Relaxed structures: TaAsCl

In TaAsCl at 1 GPa, every Cl atom was replaced by Br or I. Each began in the structure of TaAsCl, and the atoms and the lattice relaxed at 1 GPa within its symmetry.

TaAsBr (R3m), at 1 GPa, relaxed in PBE+D3(BJ) (VASP):
{"group": "R3m", "cell": {"a": 3.164, "c": 42.007}, "sites": [["As", "3a", 0, 0, 0.3698], ["As", "3a", 0, 0, 0.4642], ["Br", "3a", 0, 0, 0.2037], ["Br", "3a", 0, 0, 0.6286], ["Ta", "3a", 0, 0, 0.0837], ["Ta", "3a", 0, 0, 0.9161]]}

TaAsI (R3m), at 1 GPa, relaxed in PBE+D3(BJ) (VASP):
{"group": "R3m", "cell": {"a": 3.507, "c": 37.599}, "sites": [["As", "3a", 0, 0, 0.373], ["As", "3a", 0, 0, 0.4599], ["I", "3a", 0, 0, 0.1981], ["I", "3a", 0, 0, 0.6355], ["Ta", "3a", 0, 0, 0.0822], ["Ta", "3a", 0, 0, 0.9172]]}
